Relaxed structures: Pd3Ni7

The amount of Ag in Pd3Ni7 was varied, by putting it in place of one Ni atom (site 2 of 4) in cells of 30 and 10 atoms. In each cell the atoms and the lattice relaxed.

Pd3Ni7 (P-6m2), spin-polarized, relaxed in HSE06 (doubtful):
{"group": "P-6m2", "cell": {"a": 2.634, "c": 21.215}, "sites": [["Ni", "1a", 0, 0, 0], ["Ni", "2g", 0, 0, 0.1907], ["Ni", "2h", "1/3", "2/3", 0.0942], ["Ni", "2h", "1/3", "2/3", 0.2846], ["Pd", "1d", "1/3", "2/3", 0.5], ["Pd", "2g", 0, 0, 0.3869]]}

Ag substituting for Ni (site 2 of 4) in Pd3Ni7 (P-6m2), 4.76% Ag, spin-polarized, relaxed in PBEsol:
{"group": "P31m", "cell": {"a": 4.492, "c": 20.726}, "sites": [["Ag", "1a", 0, 0, 0.0936], ["Ni", "1a", 0, 0, 0.2808], ["Ni", "1a", 0, 0, 0.7187], ["Ni", "1a", 0, 0, 0.9056], ["Ni", "2b", "1/3", "2/3", 0.0932], ["Ni", "2b", "1/3", "2/3", 0.2839], ["Ni", "2b", "1/3", "2/3", 0.7192], ["Ni", "2b", "1/3", "2/3", 0.9026], ["Ni", "3c", 0, 0.6464, 0.1913], ["Ni", "3c", 0, 0.6488, 0.9957], ["Ni", "3c", 0, 0.6699, 0.8109], ["Pd", "1a", 0, 0, 0.5012], ["Pd", "2b", "1/3", "2/3", 0.501], ["Pd", "3c", 0, 0.6665, 0.6161], ["Pd", "3c", 0, 0.6673, 0.3861]]}

Ag substituting for Ni (site 2 of 4) in Pd3Ni7 (P-6m2), 14.3% Ag, spin-polarized, relaxed in PBEsol:
10
Lattice="2.6215 0 0 -1.3107 2.2703 0 0 0 20.9921" pbc="T T T"
Ag 0 1.514 1.962
Ni 0 0 4.215
Ni 0 1.514 6.081
Pd 0 0 8.202
Pd 0 1.514 10.566
Pd 0 0 12.929
Ni 0 1.514 15.041
Ni 0 0 16.925
Ni 0 1.514 18.827
Ni 0 0 20.708
